Hexagonal HfZr5N6 from first principles

This crystal was built from ZrO (P-62m) by replacing O by N, then replacing 16.7% of the Zr by Hf in an ordered pattern.

r2SCAN: meta-GGA DFT (VASP), gave the structure
PBEsol: plane-wave DFT (Quantum ESPRESSO), relaxed for itself
PET-OMat-S: machine-learned potential, relaxed for itself

Computing times, on virtual CPUs of a shared Intel Xeon server
Method | k-points | One run
r2SCAN (VASP) | 7×7×6 | not given
PBEsol (Quantum ESPRESSO) | 7×7×6 | 1.7 min on 8 CPUs
v2-sregTM (VASP) | 7×7×6 | not given
PET-OMat-S | n/a | under 1 s on 1 CPU
One run is the wall time to compute the 12-atom cell from scratch, at fixed geometry with those k-points, plus any analysis of its bands, orbitals and charges, which differs between methods.

The density of states is a broadened average over interpolated bands, and can be 20% or more from the value at the Fermi level itself.

data_HfZr5N6
_symmetry_space_group_name_H-M 'P-62m'
_symmetry_Int_Tables_number 189
_cell_length_a 5.464
_cell_length_b 5.464
_cell_length_c 6.103
_cell_angle_alpha 90
_cell_angle_beta 90
_cell_angle_gamma 120
loop_
_atom_site_label
_atom_site_fract_x
_atom_site_fract_y
_atom_site_fract_z
N1 0 0.3913 0
N2 0 0.4046 0.5
Hf1 0 0 0
Zr1 0 0 0.5
Zr2 0.3333 0.6667 0.2503

Method | Formation energy (eV/atom) | Volume per atom (Å³) | Bulk modulus (GPa) | Density of states within 0.4 eV of E_F (states/eV per atom)
r2SCAN | −1.674 | 13.15 | n/a | 0.56
PBEsol | −1.618 | 12.85 | n/a | 0.58
PET-OMat-S | −1.552 | 13.19 | 209 | n/a

It has no band gap in r2SCAN, and the states at the Fermi level are mainly Zr d.

At 0 K, PET-OMat-S finds no imaginary vibration in a supercell of 48 atoms. Its r2SCAN energy of mixing from ZrN and HfN in the P-62m structure is +14 meV/atom.